Relaxed structures: CdTe

The amount of Bi in strained CdTe was varied, by putting it in place of one Te atom in cells of 36, 16 and 8 atoms. In each cell the atoms and the lattice normal to the strained plane relaxed.

CdTe (P63mc), under -3% of biaxial strain in the (0001) plane, relaxed in PBE (VASP):
{"group": "P6_3mc", "cell": {"a": 4.535, "c": 7.838}, "sites": [["Cd", "2b", "1/3", "2/3", 0.0054], ["Te", "2b", "1/3", "2/3", 0.3696]]}

CdTe (P63mc), under -3% of biaxial strain in the (0001) plane, relaxed in revPBE (Quantum ESPRESSO):
{"group": "P6_3mc", "cell": {"a": 4.535, "c": 7.989}, "sites": [["Cd", "2b", "1/3", "2/3", 0.007], ["Te", "2b", "1/3", "2/3", 0.368]]}

CdTe (P63mc), under -3% of biaxial strain in the (0001) plane, relaxed in MS2 (GPAW):
{"group": "P6_3mc", "cell": {"a": 4.535, "c": 7.586}, "sites": [["Cd", "2b", "1/3", "2/3", 0.0024], ["Te", "2b", "1/3", "2/3", 0.3726]]}

Bi substituting for Te in CdTe (P63mc), under -3% of biaxial strain in the (0001) plane, 5.56% Bi, spin-polarized, relaxed in PBE (VASP):
{"group": "R3m", "cell": {"a": 13.606, "c": 23.647}, "sites": [["Bi", "3a", 0, 0, 0.0098], ["Cd", "3a", 0, 0, 0.2251], ["Cd", "3a", 0, 0, 0.5564], ["Cd", "3a", 0, 0, 0.8894], ["Cd", "9b", 0.2199, 0.1099, 0.0606], ["Cd", "9b", 0.2217, 0.4435, 0.057], ["Cd", "9b", 0.2218, 0.4437, 0.3893], ["Cd", "18c", 0.002, 0.3334, 0.5577], ["Te", "3a", 0, 0, 0.3461], ["Te", "3a", 0, 0, 0.6775], ["Te", "9b", 0.2216, 0.4433, 0.8477], ["Te", "9b", 0.2219, 0.4438, 0.1783], ["Te", "9b", 0.222, 0.4441, 0.5098], ["Te", "18c", 0.0019, 0.3343, 0.6786]]}

Bi substituting for Te in CdTe (P63mc), under -3% of biaxial strain in the (0001) plane, 12.5% Bi, relaxed in PBE (VASP):
16
Lattice="2.2678 3.9277 -7.9424 -2.2676 -3.9278 -7.9424 -9.0708 0 0.0002" pbc="T T T"
Bi -6.769 -1.329 -13.036
Te -2.295 -1.346 -12.954
Cd -2.26 1.305 -11.96
Cd -6.821 1.276 -11.832
Te -2.251 1.3 -9.08
Te -9.084 -2.614 -8.986
Te -6.814 1.318 -8.986
Te -4.523 -2.626 -8.887
Cd -4.502 2.599 -7.95
Cd -6.825 -1.296 -7.888
Cd -2.246 -1.267 -7.882
Cd -0.026 2.578 -7.882
Te -6.831 -1.293 -5.011
Te -2.249 -1.267 -5.012
Cd -6.784 1.342 -3.89
Cd -2.286 1.32 -3.784

Bi substituting for Te in CdTe (P63mc), under -3% of biaxial strain in the (0001) plane, 25% Bi, relaxed in PBE (VASP):
8
Lattice="-2.2677 -3.9278 0 4.5354 0 0 0 0 16.1284" pbc="T T T"
Bi 2.268 -1.309 2.863
Cd 0 -2.619 4.267
Te 0 -2.619 7.103
Cd 2.268 -1.309 8.195
Te 2.268 -1.309 11.037
Cd 0 -2.619 12.117
Te 0 -2.619 14.962
Cd 2.268 -1.309 16.066

Bi substituting for Te in CdTe (P63mc), under -3% of biaxial strain in the (0001) plane, 25% Bi, relaxed in revPBE (Quantum ESPRESSO):
8
Lattice="-2.2677 -3.9278 0 4.5354 0 0 0 0 16.416" pbc="T T T"
Bi 2.268 -1.309 2.903
Cd 0 -2.619 4.352
Te 0 -2.619 7.217
Cd 2.268 -1.309 8.352
Te 2.268 -1.309 11.222
Cd 0 -2.619 12.346
Te 0 -2.619 15.218
Cd 2.268 -1.309 16.365

Bi substituting for Te in CdTe (P63mc), under -3% of biaxial strain in the (0001) plane, 25% Bi, relaxed in MS2 (GPAW):
8
Lattice="-2.2677 -3.9278 0 4.5354 0 0 0 0 15.5862" pbc="T T T"
Bi 2.268 -1.309 2.789
Cd 0 -2.619 4.093
Te 0 -2.619 6.88
Cd 2.268 -1.309 7.892
Te 2.268 -1.309 10.689
Cd 0 -2.619 11.689
Te 0 -2.619 14.487
Cd 2.268 -1.309 15.515
